Co2IrZn (P4/mmm)

This crystal was modelled from Fe2IrZn (P4/mmm) by replacing Fe by Co.

How was it computed?
r2SCAN: meta-GGA DFT, gave the structure
HSE06: hybrid DFT, relaxed for itself
PBEsol: plane-wave DFT, relaxed for itself

Computing times, on virtual CPUs of a shared Intel Xeon server
Method | k-points | One run
r2SCAN | 11×11×10 | 2.3 min on 2 CPUs
PBEsol | 11×11×10 | 2 min on 1 CPU
r2SCAN (second run) | 11×11×10 | 1.9 min on 4 CPUs
HSE06 | 9×9×8 | 1.8 min on 6 CPUs
PBEsol+DMFT (w2dynamics) | 16×16×16 | not given
One run is the wall time to compute the 4-atom cell from scratch, at fixed geometry with those k-points, plus any analysis of its bands, orbitals and charges, which differs between methods. DMFT's k-points and times are for primitive cells, which can have fewer atoms, and one run covers its bands and all the iterations of its loop.

A machine-learned potential finds that this structure, once disturbed, distorts and gains at least 34 meV per atom. r2SCAN tends to overstate a metal's moments. HSE06 tends to make a metal's bands too wide and its moments too large, so a GGA is often nearer to measurement. The density of states is a broadened average over interpolated bands, and can be 20% or more from the value at the Fermi level itself. Bulk Co2IrZn was computed with parallel spins. At its relaxed geometry under PBEsol, the lower of two antiparallel starts ends within 15 meV per magnetic atom, so the true order is left open. That test may not hold for r2SCAN, which finds much larger moments.

What does the calculation predict?
Property | r2SCAN | HSE06 | PBEsol
Spin moment per atom (μB) | 1.16 | 1.17 | 0.92
Volume per atom (Å³) | 12.65 | 13.18 | 12.11
Bulk modulus (GPa) | n/a | n/a | 218
Density of states at E_F (states/eV per atom) | 0.74 | 0.32 | 1.57

It has no band gap in r2SCAN, and the states at the Fermi level are mainly Co d and Ir d. It has none in HSE06 either. The machine-learned potential SevenNet-0 disagrees on the bulk modulus, giving 163 GPa. Dynamical mean-field theory (PBEsol+DMFT in w2dynamics; U = 7.3 eV and J = 0.88 eV on Co d) describes the paramagnet at 600 K. Such results depend on U and J. The paramagnet is a metal whose quasiparticles are damped, so its mass enhancement is rough. It has a mass enhancement of 3.5 and unscreened d moments of up to 1.3 μB.

What is known of its stability?
At 0 K, r2SCAN finds no imaginary vibration at the zone centre.

Where are the atoms?
data_Co2IrZn
_symmetry_space_group_name_H-M 'P4/mmm'
_symmetry_Int_Tables_number 123
_cell_length_a 3.64
_cell_length_b 3.64
_cell_length_c 3.817
_cell_angle_alpha 90
_cell_angle_beta 90
_cell_angle_gamma 90
loop_
_atom_site_label
_atom_site_fract_x
_atom_site_fract_y
_atom_site_fract_z
Co1 0 0.5 0.5
Zn1 0.5 0.5 0
Ir1 0 0 0